Crystal record: Ba2AsO3 (Immm)

This crystal was derived from Ba2BiO3 (Immm) by replacing Bi by As.

Structure relaxed by r2SCAN in our DFT code. Relaxed separately: the hybrid HSE06 (our DFT code), PBEsol (our DFT code) and the machine-learned potential MACE-MPA-0.

Computing times, on virtual CPUs of a shared Intel Xeon server
Method | k-points | One run
r2SCAN (our DFT code) | 10×10×10 | 4.7 min on 1 CPU
PBEsol (our DFT code) | 10×10×10 | 2.9 min on 2 CPUs
MS-B86bl (VASP) | 10×10×10 | not given
r2SCAN+D3(BJ) (our DFT code) | 10×10×10 | 2 min on 2 CPUs
HSE06 (our DFT code) | 8×8×8 | 1.9 min on 6 CPUs
HSEsol (our DFT code) | 8×8×8 | 1.9 min on 6 CPUs
MACE-MPA-0 | n/a | 1.4 s on 1 CPU
One run is the wall time to compute the 6-atom cell from scratch, at fixed geometry with those k-points, plus any analysis of its bands, orbitals and charges, which differs between methods.

A machine-learned potential finds that this structure, once disturbed, distorts and gains at least 65 meV per atom. HSE06 tends to make a metal's bands too wide and its moments too large, so a GGA is often nearer to measurement. The density of states is a broadened average over interpolated bands, and can be 20% or more from the value at the Fermi level itself.

The crystal is orthorhombic (Immm). Its primitive cell in POSCAR format:
Ba2AsO3
1.0
-3.8273 0 0
0 4.1732 0
1.9136 -2.0866 -6.7817
O Ba As
3 2 1
Direct
0 0.5 0
0.8434 0.8434 0.6868
0.1566 0.1566 0.3132
0.6455 0.6455 0.2911
0.3545 0.3545 0.7089
0 0 0

Formation energy (eV/atom): r2SCAN gives −2.166, HSE06 gives −1.970, PBEsol gives −2.102, MACE-MPA-0 gives −2.095
Volume per atom (Å³): r2SCAN gives 18.05, HSE06 gives 17.88, PBEsol gives 17.55, MACE-MPA-0 gives 18.85
Bulk modulus (GPa): MACE-MPA-0 gives 64
Density of states at E_F (states/eV per atom): r2SCAN gives 0.18, HSE06 gives 0.15, PBEsol gives 0.18
Highest phonon at Γ (cm⁻¹): r2SCAN gives 400, HSE06 gives 417, PBEsol gives 403, MACE-MPA-0 gives 397

It has no band gap in r2SCAN, and the states at the Fermi level are mainly O p and As p. It has none in HSE06 or HSEsol either.

At 0 K, r2SCAN finds it unstable, with imaginary vibration at the zone centre (down to 438i cm⁻¹).